Relaxed structures from a DFT study of Ti on Ga's site in GaAs (F-43m)

They can include metastable forms, forms that only their symmetry keeps from distorting, and reference structures, such as a clean host or a free molecule. Many lattices were held, and may come from another functional.

A supercell with the defect (32 As, 31 Ga and 1 Ti atoms, charge +1), relaxed in r2SCAN:
64
Lattice="0 11.3437 0 -11.3437 0 0 0 0 11.3437" pbc="T T T"
Ga -2.857 2.855 0.019
Ga -5.672 5.67 0
Ga 0 5.67 0
Ga -8.486 8.485 0.019
Ga -5.672 11.342 0
Ti 0 11.342 0
As -9.914 1.428 1.43
As -4.261 1.416 1.419
As -7.086 4.255 1.424
As -1.418 4.259 1.419
As -9.925 7.081 1.419
As -4.257 7.084 1.423
As -7.083 9.923 1.419
As -1.429 9.912 1.43
Ga -5.671 2.837 2.839
Ga -8.505 5.671 2.839
Ga -2.839 5.669 2.839
Ga -5.673 8.503 2.839
Ga -2.857 0.017 2.857
Ga -0.019 2.855 2.858
Ga -11.325 8.485 2.857
Ga -8.486 11.323 2.857
As -7.086 1.421 4.258
As -1.418 1.416 4.261
As -9.92 4.255 4.258
As -4.255 4.253 4.256
As -7.088 7.086 4.256
As -1.423 7.084 4.258
As -9.925 9.923 4.261
As -4.257 9.919 4.258
Ga -8.504 2.837 5.673
Ga -2.839 2.837 5.671
Ga -5.672 5.67 5.672
Ga 0 5.67 5.672
Ga -8.504 8.503 5.671
Ga -2.839 8.503 5.673
Ga -5.672 11.342 5.672
Ga 0 11.342 5.672
As -9.925 1.416 7.083
As -4.257 1.421 7.087
As -7.088 4.253 7.089
As -1.423 4.255 7.087
As -9.92 7.084 7.087
As -4.255 7.086 7.089
As -7.086 9.918 7.087
As -1.418 9.923 7.083
Ga -8.486 0.017 8.487
Ga -5.673 2.837 8.505
Ga -11.324 2.855 8.487
Ga -8.504 5.669 8.505
Ga -2.839 5.671 8.505
Ga -5.67 8.503 8.505
Ga -0.019 8.485 8.487
Ga -2.857 11.323 8.487
As -7.083 1.416 9.926
As -1.429 1.428 9.914
As -9.925 4.259 9.926
As -4.257 4.255 9.921
As -7.086 7.084 9.921
As -1.418 7.081 9.926
As -9.914 9.912 9.914
As -4.261 9.923 9.926
Ga -8.486 2.855 11.325
Ga -2.857 8.485 11.325

A supercell with the defect (108 As, 107 Ga and 1 Ti atoms, charge +1), relaxed in r2SCAN:
216
Lattice="0 17.0155 0 -17.0155 0 0 0 0 17.0155" pbc="T T T"
Ga -11.332 0 0
Ga -5.683 0 0
Ti 0 0 0
Ga -8.508 2.838 0
Ga -2.859 2.86 0.02
Ga -5.676 5.676 0.005
Ga 0 5.683 0
Ga -14.177 8.508 0
Ga -8.508 8.508 0
Ga -2.838 8.508 0
Ga -11.339 11.34 0.005
Ga 0 11.333 0
Ga -14.156 14.156 0.02
Ga -8.508 14.177 0
As -15.587 1.429 1.429
As -9.923 1.419 1.419
As -4.265 1.419 1.419
As -12.756 4.259 1.423
As -7.092 4.255 1.419
As -1.419 4.265 1.419
As -15.597 7.093 1.419
As -9.926 7.09 1.419
As -4.256 7.092 1.419
As -12.76 9.923 1.419
As -7.09 9.925 1.419
As -1.419 9.922 1.419
As -15.597 12.75 1.419
As -9.924 12.76 1.419
As -4.259 12.756 1.423
As -12.751 15.596 1.419
As -7.093 15.597 1.419
As -1.429 15.586 1.429
Ga -8.508 0 2.838
Ga -11.338 2.836 2.835
Ga -5.679 2.843 2.842
Ga -14.18 5.678 2.835
Ga -8.508 5.674 2.838
Ga -2.842 5.68 2.842
Ga -11.342 8.507 2.838
Ga -5.674 8.508 2.838
Ga 0 8.508 2.838
Ga -14.173 11.336 2.842
Ga -8.507 11.342 2.838
Ga -2.835 11.338 2.835
Ga -11.336 14.173 2.842
Ga -5.677 14.18 2.835
Ga -2.859 0.021 2.859
Ga -0.02 2.86 2.859
Ga -16.995 14.156 2.859
Ga -14.156 16.995 2.859
As -12.756 1.423 4.259
As -7.092 1.418 4.256
As -1.419 1.419 4.265
As -15.593 4.259 4.259
As -9.926 4.255 4.255
As -4.256 4.256 4.256
As -12.761 7.09 4.255
As -7.091 7.09 4.255
As -1.419 7.092 4.256
As -15.597 9.923 4.256
As -9.925 9.925 4.255
As -4.255 9.926 4.255
As -12.76 12.759 4.256
As -7.09 12.761 4.255
As -1.423 12.756 4.259
As -15.597 15.596 4.265
As -9.924 15.597 4.256
As -4.259 15.593 4.259
Ga -5.676 0.005 5.676
Ga 0 0 5.683
Ga -14.18 2.836 5.677
Ga -8.508 2.838 5.674
Ga -2.842 2.843 5.679
Ga -11.343 5.673 5.673
Ga -5.674 5.674 5.674
Ga -0.005 5.676 5.676
Ga -14.178 8.507 5.674
Ga -8.508 8.508 5.673
Ga -2.838 8.508 5.674
Ga -17.011 11.34 5.676
Ga -11.341 11.341 5.674
Ga -5.673 11.343 5.673
Ga -14.173 14.173 5.679
Ga -8.507 14.178 5.674
Ga -2.835 14.18 5.677
Ga -11.339 17.011 5.676
As -15.597 1.419 7.093
As -9.926 1.419 7.09
As -4.256 1.418 7.092
As -12.761 4.255 7.09
As -7.091 4.255 7.091
As -1.419 4.255 7.092
As -15.597 7.09 7.09
As -9.926 7.09 7.09
As -4.255 7.09 7.091
As -12.761 9.925 7.091
As -7.09 9.925 7.09
As -1.419 9.925 7.09
As -15.597 12.76 7.092
As -9.925 12.761 7.091
As -4.255 12.761 7.09
As -12.76 15.597 7.092
As -7.09 15.597 7.09
As -1.419 15.597 7.093
Ga -14.177 0 8.508
Ga -8.508 0 8.508
Ga -2.838 0 8.508
Ga -11.342 2.838 8.507
Ga -5.674 2.838 8.508
Ga 0 2.838 8.508
Ga -14.178 5.674 8.507
Ga -8.508 5.673 8.508
Ga -2.838 5.674 8.508
Ga -11.342 8.508 8.508
Ga -5.673 8.508 8.508
Ga 0 8.508 8.508
Ga -14.178 11.342 8.508
Ga -8.508 11.342 8.508
Ga -2.838 11.342 8.507
Ga -11.342 14.178 8.508
Ga -5.674 14.178 8.507
Ga 0 14.177 8.508
As -12.76 1.418 9.924
As -7.09 1.419 9.926
As -1.419 1.419 9.923
As -15.597 4.255 9.924
As -9.925 4.255 9.925
As -4.255 4.255 9.926
As -12.761 7.09 9.925
As -7.09 7.09 9.926
As -1.419 7.09 9.926
As -15.597 9.925 9.926
As -9.926 9.925 9.926
As -4.255 9.925 9.925
As -12.761 12.761 9.926
As -7.091 12.761 9.925
As -1.419 12.76 9.924
As -15.597 15.597 9.923
As -9.926 15.597 9.926
As -4.256 15.597 9.924
Ga -11.339 0.005 11.339
Ga 0 0 11.332
Ga -14.173 2.843 11.336
Ga -8.507 2.838 11.342
Ga -2.835 2.836 11.338
Ga -17.011 5.676 11.339
Ga -11.341 5.674 11.341
Ga -5.673 5.673 11.343
Ga -14.178 8.508 11.342
Ga -8.508 8.508 11.342
Ga -2.838 8.507 11.342
Ga -11.343 11.343 11.343
Ga -5.674 11.341 11.341
Ga -0.005 11.34 11.339
Ga -14.18 14.18 11.338
Ga -8.508 14.178 11.342
Ga -2.842 14.173 11.336
Ga -5.676 17.011 11.339
As -15.597 1.419 12.751
As -9.924 1.418 12.76
As -4.259 1.423 12.756
As -12.76 4.256 12.76
As -7.09 4.255 12.761
As -1.423 4.259 12.756
As -15.597 7.092 12.76
As -9.925 7.09 12.761
As -4.255 7.09 12.761
As -12.761 9.926 12.761
As -7.091 9.925 12.761
As -1.419 9.923 12.76
As -15.593 12.756 12.756
As -9.926 12.761 12.761
As -4.256 12.759 12.76
As -12.756 15.593 12.756
As -7.092 15.597 12.76
As -1.419 15.596 12.751
Ga -14.156 0.021 14.156
Ga -8.508 0 14.177
Ga -11.336 2.843 14.173
Ga -5.677 2.836 14.18
Ga -16.995 2.86 14.156
Ga -14.173 5.68 14.173
Ga -8.507 5.674 14.178
Ga -2.835 5.678 14.18
Ga -11.342 8.508 14.178
Ga -5.674 8.507 14.178
Ga 0 8.508 14.177
Ga -14.18 11.338 14.18
Ga -8.508 11.342 14.178
Ga -2.842 11.336 14.173
Ga -11.338 14.18 14.18
Ga -5.679 14.173 14.173
Ga -0.02 14.156 14.156
Ga -2.859 16.995 14.156
As -12.751 1.419 15.597
As -7.093 1.419 15.597
As -1.429 1.429 15.587
As -15.597 4.265 15.597
As -9.924 4.255 15.597
As -4.259 4.259 15.593
As -12.76 7.092 15.597
As -7.09 7.09 15.597
As -1.419 7.093 15.597
As -15.597 9.922 15.597
As -9.926 9.925 15.597
As -4.256 9.923 15.597
As -12.756 12.756 15.593
As -7.092 12.76 15.597
As -1.419 12.75 15.597
As -15.587 15.586 15.587
As -9.923 15.597 15.597
As -4.265 15.596 15.597
Ga -14.156 2.86 16.995
Ga -11.339 5.676 17.011
Ga -5.676 11.34 17.011
Ga -2.859 14.156 16.995

A supercell with the defect (32 As, 31 Ga and 1 Ti atoms, charge +1), relaxed in HSE06 with r2SCAN's correction to the forces for the k-mesh:
64
Lattice="0 11.3332 0 -11.3332 0 0 0 0 11.3332" pbc="T T T"
Ga -5.667 -0.001 0.001
Ti -0.001 -0.001 0.001
Ga -2.854 2.853 0.022
Ga -5.667 5.667 0
Ga -0.001 5.667 0.001
Ga -8.48 8.479 0.022
As -9.905 1.429 1.426
As -4.257 1.417 1.417
As -7.08 4.253 1.42
As -1.417 4.258 1.417
As -9.916 7.077 1.417
As -4.253 7.081 1.421
As -7.076 9.916 1.417
As -1.43 9.904 1.43
Ga -5.666 2.837 2.837
Ga -8.497 5.667 2.836
Ga -2.837 5.666 2.837
Ga -5.667 8.496 2.837
Ga -2.854 0.02 2.854
Ga -0.022 2.853 2.854
Ga -11.314 8.479 2.854
Ga -8.48 11.311 2.854
As -7.08 1.422 4.252
As -1.417 1.417 4.257
As -9.912 4.253 4.252
As -4.251 4.252 4.251
As -7.082 7.082 4.251
As -1.421 7.081 4.253
As -9.916 9.916 4.257
As -4.253 9.912 4.253
Ga -5.667 0 5.667
Ga -0.001 -0.001 5.667
Ga -8.497 2.836 5.667
Ga -2.837 2.837 5.666
Ga -5.667 5.666 5.667
Ga 0 5.667 5.667
Ga -8.497 8.497 5.666
Ga -2.837 8.496 5.667
As -9.916 1.417 7.075
As -4.252 1.422 7.08
As -7.082 4.252 7.082
As -1.42 4.253 7.08
As -9.912 7.081 7.08
As -4.251 7.082 7.082
As -7.08 9.913 7.08
As -1.417 9.916 7.075
Ga -8.479 0.022 8.479
Ga -5.667 2.836 8.497
Ga -11.312 2.855 8.479
Ga -8.497 5.666 8.497
Ga -2.836 5.667 8.497
Ga -5.666 8.497 8.497
Ga -0.022 8.479 8.48
Ga -2.854 11.311 8.48
As -7.075 1.417 9.916
As -1.426 1.429 9.904
As -9.916 4.258 9.916
As -4.252 4.253 9.912
As -7.08 7.081 9.912
As -1.417 7.077 9.916
As -9.905 9.908 9.905
As -4.257 9.916 9.916
Ga -8.479 2.855 11.312
Ga -2.854 8.479 11.314

A supercell with the defect (32 As, 31 Ga and 1 Ti atoms, charge +1), relaxed in PBEsol with r2SCAN's correction to the forces for the k-mesh:
64
Lattice="0 11.3667 0 -11.3667 0 0 0 0 11.3667" pbc="T T T"
Ga -5.684 0.001 -0.001
Ga -2.86 2.86 0.018
Ga -5.684 5.683 0.001
Ga 0.001 5.683 0
Ga -8.507 8.506 0.018
As -9.942 1.425 1.426
As -4.268 1.421 1.42
As -7.101 4.266 1.427
As -1.419 4.27 1.419
As -9.946 7.099 1.42
As -4.264 7.103 1.426
As -7.097 9.947 1.419
As -1.416 9.951 1.416
Ga -5.682 2.843 2.845
Ga -8.524 5.685 2.845
Ga -2.845 5.68 2.845
Ga -5.687 8.521 2.845
Ga -2.859 0.017 2.859
Ga -0.018 2.86 2.86
Ga -11.35 8.508 2.859
Ga -8.507 11.349 2.86
As -7.101 1.426 4.266
As -1.42 1.421 4.268
As -9.941 4.266 4.266
As -4.264 4.264 4.264
As -7.103 7.102 4.264
As -1.426 7.103 4.264
As -9.946 9.947 4.268
As -4.264 9.941 4.264
Ga -5.684 -0.001 5.684
Ga 0.001 0.001 5.684
Ga -8.523 2.844 5.686
Ga -2.845 2.843 5.682
Ga -5.684 5.682 5.684
Ga -0.001 5.683 5.684
Ga -8.524 8.521 5.682
Ga -2.845 8.521 5.687
As -9.946 1.421 7.098
As -4.266 1.426 7.101
As -7.103 4.264 7.103
As -1.427 4.266 7.101
As -9.941 7.101 7.101
As -4.264 7.102 7.103
As -7.101 9.94 7.101
As -1.419 9.947 7.097
Ga -8.508 0.015 8.508
Ga -5.686 2.844 8.523
Ga -11.352 2.859 8.508
Ga -8.523 5.68 8.523
Ga -2.845 5.685 8.524
Ga -5.682 8.521 8.524
Ga -0.018 8.506 8.507
Ga -2.86 11.348 8.507
As -7.098 1.421 9.946
As -1.426 1.425 9.942
As -9.946 4.269 9.946
As -4.266 4.266 9.941
As -7.101 7.101 9.941
As -1.42 7.099 9.946
As -9.942 9.941 9.942
As -4.268 9.947 9.946
Ti -11.362 0.005 11.362
Ga -8.508 2.859 11.352
Ga -2.859 8.508 11.35
